Relaxed structures: Fe3Pt

In Fe3Pt, every Fe atom was replaced by Al, Co or Ru. Each began in the structure of Fe3Pt, and the atoms and the lattice relaxed within its symmetry.

Fe3Pt (Pm-3m), spin-polarized, relaxed in AM05 (VASP):
{"group": "Pm-3m", "cell": {"a": 3.667}, "sites": [["Fe", "3c", 0, 0.5, 0.5], ["Pt", "1a", 0, 0, 0]]}

Fe3Pt (Pm-3m), spin-polarized, relaxed in MS-B86bl (VASP):
{"group": "Pm-3m", "cell": {"a": 3.721}, "sites": [["Fe", "3c", 0, 0.5, 0.5], ["Pt", "1a", 0, 0, 0]]}

Fe3Pt (Pm-3m), spin-polarized, relaxed in HSEsol (our DFT code):
{"group": "Pm-3m", "cell": {"a": 3.742}, "sites": [["Fe", "3c", 0, 0.5, 0.5], ["Pt", "1a", 0, 0, 0]]}

Al3Pt (Pm-3m), relaxed in MS-B86bl (VASP):
{"group": "Pm-3m", "cell": {"a": 3.917}, "sites": [["Al", "3c", 0, 0.5, 0.5], ["Pt", "1a", 0, 0, 0]]}

Al3Pt (Pm-3m), relaxed in r2SCAN+rVV10 (our DFT code):
{"group": "Pm-3m", "cell": {"a": 3.891}, "sites": [["Al", "3c", 0, 0.5, 0.5], ["Pt", "1a", 0, 0, 0]]}

Al3Pt (Pm-3m), relaxed in HSEsol (our DFT code):
{"group": "Pm-3m", "cell": {"a": 3.886}, "sites": [["Al", "3c", 0, 0.5, 0.5], ["Pt", "1a", 0, 0, 0]]}

Al3Pt (Pm-3m), relaxed in HSE06 (our DFT code):
{"group": "Pm-3m", "cell": {"a": 3.908}, "sites": [["Al", "3c", 0, 0.5, 0.5], ["Pt", "1a", 0, 0, 0]]}

Co3Pt (Pm-3m), spin-polarized, relaxed in AM05 (VASP):
{"group": "Pm-3m", "cell": {"a": 3.598}, "sites": [["Co", "3c", 0, 0.5, 0.5], ["Pt", "1a", 0, 0, 0]]}

Co3Pt (Pm-3m), spin-polarized, relaxed in MS-B86bl (VASP):
{"group": "Pm-3m", "cell": {"a": 3.655}, "sites": [["Co", "3c", 0, 0.5, 0.5], ["Pt", "1a", 0, 0, 0]]}

Co3Pt (Pm-3m), spin-polarized, relaxed in r2SCAN+rVV10 (our DFT code):
{"group": "Pm-3m", "cell": {"a": 3.639}, "sites": [["Co", "3c", 0, 0.5, 0.5], ["Pt", "1a", 0, 0, 0]]}

Co3Pt (Pm-3m), spin-polarized, relaxed in HSEsol (our DFT code):
{"group": "Pm-3m", "cell": {"a": 3.651}, "sites": [["Co", "3c", 0, 0.5, 0.5], ["Pt", "1a", 0, 0, 0]]}

Co3Pt (Pm-3m), spin-polarized, relaxed in HSE06 (our DFT code):
{"group": "Pm-3m", "cell": {"a": 3.706}, "sites": [["Co", "3c", 0, 0.5, 0.5], ["Pt", "1a", 0, 0, 0]]}

Ru3Pt (Pm-3m), relaxed in MS-B86bl (VASP):
{"group": "Pm-3m", "cell": {"a": 3.806}, "sites": [["Pt", "1a", 0, 0, 0], ["Ru", "3c", 0, 0.5, 0.5]]}

Ru3Pt (Pm-3m), relaxed in r2SCAN+rVV10 (our DFT code):
{"group": "Pm-3m", "cell": {"a": 3.806}, "sites": [["Pt", "1a", 0, 0, 0], ["Ru", "3c", 0, 0.5, 0.5]]}

Ru3Pt (Pm-3m), relaxed in HSEsol (our DFT code):
{"group": "Pm-3m", "cell": {"a": 3.768}, "sites": [["Pt", "1a", 0, 0, 0], ["Ru", "3c", 0, 0.5, 0.5]]}

Ru3Pt (Pm-3m), held on the lattice of Fe3Pt, relaxed in r2SCAN (our DFT code):
{"group": "Pm-3m", "cell": {"a": 3.745}, "sites": [["Pt", "1a", 0, 0, 0], ["Ru", "3c", 0, 0.5, 0.5]]}

Ru3Pt (Pm-3m), held on the lattice of Fe3Pt, relaxed in MS-B86bl (VASP):
{"group": "Pm-3m", "cell": {"a": 3.721}, "sites": [["Pt", "1a", 0, 0, 0], ["Ru", "3c", 0, 0.5, 0.5]]}

Ru3Pt (Pm-3m), held on the lattice of Fe3Pt, relaxed in r2SCAN+rVV10 (our DFT code):
{"group": "Pm-3m", "cell": {"a": 3.731}, "sites": [["Pt", "1a", 0, 0, 0], ["Ru", "3c", 0, 0.5, 0.5]]}

Ru3Pt (Pm-3m), held on the lattice of Fe3Pt, relaxed in HSEsol (our DFT code):
{"group": "Pm-3m", "cell": {"a": 3.742}, "sites": [["Pt", "1a", 0, 0, 0], ["Ru", "3c", 0, 0.5, 0.5]]}

Ru3Pt (Pm-3m), held on the lattice of Fe3Pt, relaxed in HSE06 (our DFT code):
{"group": "Pm-3m", "cell": {"a": 3.78}, "sites": [["Pt", "1a", 0, 0, 0], ["Ru", "3c", 0, 0.5, 0.5]]}
